Relaxed structures: MoAl5

In MoAl5, one Al atom in 30 (site 1 of 3) was replaced by Mn, Sb or Pt. All runs used one cell of 36 atoms, in which the atoms and the lattice relaxed.

MoAl5 (P6322), relaxed in PBEsol:
{"group": "P6_322", "cell": {"a": 4.88, "c": 8.818}, "sites": [["Al", "2b", 0, 0, 0.25], ["Al", "2c", "1/3", "2/3", 0.25], ["Al", "6g", 0, 0.3383, 0], ["Mo", "2d", "1/3", "2/3", 0.75]]}

MoAl5 (P6322), relaxed in HSEsol:
{"group": "P6_322", "cell": {"a": 4.858, "c": 8.774}, "sites": [["Al", "2b", 0, 0, 0.25], ["Al", "2d", "1/3", "2/3", 0.75], ["Al", "6g", 0, 0.3385, 0.5], ["Mo", "2c", "1/3", "2/3", 0.25]]}

Mn substituting for Al (site 1 of 3) in MoAl5 (P6322), 1 in 30, spin-polarized, relaxed in PBEsol:
{"group": "P321", "cell": {"a": 8.456, "c": 8.771}, "sites": [["Al", "1a", 0, 0, 0], ["Al", "2d", "1/3", "2/3", 0.0006], ["Al", "2d", "1/3", "2/3", 0.4998], ["Al", "3e", 0, 0.3324, 0], ["Al", "3f", 0, 0.6731, 0.5], ["Al", "6g", 0.1083, 0.5568, 0.2501], ["Al", "6g", 0.1098, 0.2234, 0.2547], ["Al", "6g", 0.2212, 0.7785, 0.7502], ["Mn", "1b", 0, 0, 0.5], ["Mo", "3e", 0, 0.6681, 0], ["Mo", "3f", 0, 0.3421, 0.5]]}

Mn substituting for Al (site 1 of 3) in MoAl5 (P6322), 1 in 30, spin-polarized, relaxed in r2SCAN:
{"group": "P321", "cell": {"a": 8.453, "c": 8.806}, "sites": [["Al", "1b", 0, 0, 0.5], ["Al", "2d", "1/3", "2/3", 0.4998], ["Al", "2d", "1/3", "2/3", 0.9994], ["Al", "3e", 0, 0.6709, 0], ["Al", "3f", 0, 0.3328, 0.5], ["Al", "6g", 0.1091, 0.5568, 0.7496], ["Al", "6g", 0.11, 0.2235, 0.7528], ["Al", "6g", 0.2212, 0.7783, 0.2498], ["Mn", "1a", 0, 0, 0], ["Mo", "3e", 0, 0.3424, 0], ["Mo", "3f", 0, 0.6676, 0.5]]}

Sb substituting for Al (site 1 of 3) in MoAl5 (P6322), 1 in 30, relaxed in PBEsol:
{"group": "P321", "cell": {"a": 8.509, "c": 8.847}, "sites": [["Al", "1b", 0, 0, 0.5], ["Al", "2d", "1/3", "2/3", 0.0003], ["Al", "2d", "1/3", "2/3", 0.498], ["Al", "3e", 0, 0.6558, 0], ["Al", "3f", 0, 0.3358, 0.5], ["Al", "6g", 0.1069, 0.5524, 0.7492], ["Al", "6g", 0.1171, 0.8824, 0.7443], ["Al", "6g", 0.219, 0.78, 0.2497], ["Mo", "3e", 0, 0.3318, 0], ["Mo", "3f", 0, 0.6664, 0.5], ["Sb", "1a", 0, 0, 0]]}

Sb substituting for Al (site 1 of 3) in MoAl5 (P6322), 1 in 30, relaxed in r2SCAN:
{"group": "P321", "cell": {"a": 8.5, "c": 8.856}, "sites": [["Al", "1a", 0, 0, 0], ["Al", "2d", "1/3", "2/3", 0.5003], ["Al", "2d", "1/3", "2/3", 0.9984], ["Al", "3e", 0, 0.3359, 0], ["Al", "3f", 0, 0.6558, 0.5], ["Al", "6g", 0.1075, 0.5528, 0.2493], ["Al", "6g", 0.1168, 0.234, 0.244], ["Al", "6g", 0.2194, 0.7796, 0.7497], ["Mo", "3e", 0, 0.6665, 0], ["Mo", "3f", 0, 0.3314, 0.5], ["Sb", "1b", 0, 0, 0.5]]}

Sb substituting for Al (site 1 of 3) in MoAl5 (P6322), 1 in 30, relaxed in HSE06:
{"group": "P321", "cell": {"a": 8.513, "c": 8.839}, "sites": [["Al", "1a", 0, 0, 0], ["Al", "2d", "1/3", "2/3", 0.5005], ["Al", "2d", "1/3", "2/3", 0.9982], ["Al", "3e", 0, 0.3359, 0], ["Al", "3f", 0, 0.6557, 0.5], ["Al", "6g", 0.1065, 0.5522, 0.2494], ["Al", "6g", 0.1174, 0.8822, 0.2442], ["Al", "6g", 0.2187, 0.7802, 0.7497], ["Mo", "3e", 0, 0.6665, 0], ["Mo", "3f", 0, 0.331, 0.5], ["Sb", "1b", 0, 0, 0.5]]}

Sb substituting for Al (site 1 of 3) in MoAl5 (P6322), 1 in 30, relaxed in HSEsol:
{"group": "P321", "cell": {"a": 8.469, "c": 8.8}, "sites": [["Al", "1b", 0, 0, 0.5], ["Al", "2d", "1/3", "2/3", 0.5017], ["Al", "2d", "1/3", "2/3", 0.9995], ["Al", "3e", 0, 0.3442, 0], ["Al", "3f", 0, 0.6641, 0.5], ["Al", "6g", 0.1065, 0.5543, 0.2506], ["Al", "6g", 0.1172, 0.2349, 0.2557], ["Al", "6g", 0.2188, 0.4387, 0.7502], ["Mo", "3e", 0, 0.6692, 0], ["Mo", "3f", 0, 0.3335, 0.5], ["Sb", "1a", 0, 0, 0]]}

Pt substituting for Al (site 1 of 3) in MoAl5 (P6322), 1 in 30, relaxed in PBEsol:
{"group": "P321", "cell": {"a": 8.502, "c": 8.713}, "sites": [["Al", "1a", 0, 0, 0], ["Al", "2d", "1/3", "2/3", 0.0013], ["Al", "2d", "1/3", "2/3", 0.5], ["Al", "3e", 0, 0.3342, 0], ["Al", "3f", 0, 0.6773, 0.5], ["Al", "6g", 0.1071, 0.2258, 0.2562], ["Al", "6g", 0.1081, 0.561, 0.2513], ["Al", "6g", 0.2217, 0.4435, 0.7494], ["Mo", "3e", 0, 0.6702, 0], ["Mo", "3f", 0, 0.3503, 0.5], ["Pt", "1b", 0, 0, 0.5]]}

Pt substituting for Al (site 1 of 3) in MoAl5 (P6322), 1 in 30, relaxed in r2SCAN:
{"group": "P321", "cell": {"a": 8.496, "c": 8.725}, "sites": [["Al", "1a", 0, 0, 0], ["Al", "2d", "1/3", "2/3", 0.0012], ["Al", "2d", "1/3", "2/3", 0.5], ["Al", "3e", 0, 0.3346, 0], ["Al", "3f", 0, 0.6778, 0.5], ["Al", "6g", 0.1059, 0.2252, 0.2558], ["Al", "6g", 0.109, 0.5619, 0.2515], ["Al", "6g", 0.2218, 0.7774, 0.7492], ["Mo", "3e", 0, 0.6704, 0], ["Mo", "3f", 0, 0.3513, 0.5], ["Pt", "1b", 0, 0, 0.5]]}

Pt substituting for Al (site 1 of 3) in MoAl5 (P6322), 1 in 30, relaxed in HSE06:
{"group": "P321", "cell": {"a": 8.515, "c": 8.697}, "sites": [["Al", "1a", 0, 0, 0], ["Al", "2d", "1/3", "2/3", 0.5], ["Al", "2d", "1/3", "2/3", 0.9985], ["Al", "3e", 0, 0.6657, 0], ["Al", "3f", 0, 0.3216, 0.5], ["Al", "6g", 0.1061, 0.8797, 0.7429], ["Al", "6g", 0.1083, 0.5461, 0.7484], ["Al", "6g", 0.2215, 0.4439, 0.2509], ["Mo", "3e", 0, 0.3293, 0], ["Mo", "3f", 0, 0.6473, 0.5], ["Pt", "1b", 0, 0, 0.5]]}

Pt substituting for Al (site 1 of 3) in MoAl5 (P6322), 1 in 30, relaxed in HSEsol:
{"group": "P321", "cell": {"a": 8.471, "c": 8.66}, "sites": [["Al", "1a", 0, 0, 0], ["Al", "2d", "1/3", "2/3", 0.0016], ["Al", "2d", "1/3", "2/3", 0.4999], ["Al", "3e", 0, 0.3343, 0], ["Al", "3f", 0, 0.6787, 0.5], ["Al", "6g", 0.1057, 0.2262, 0.257], ["Al", "6g", 0.1083, 0.5622, 0.2517], ["Al", "6g", 0.2214, 0.7774, 0.749], ["Mo", "3e", 0, 0.6707, 0], ["Mo", "3f", 0, 0.3525, 0.5], ["Pt", "1b", 0, 0, 0.5]]}
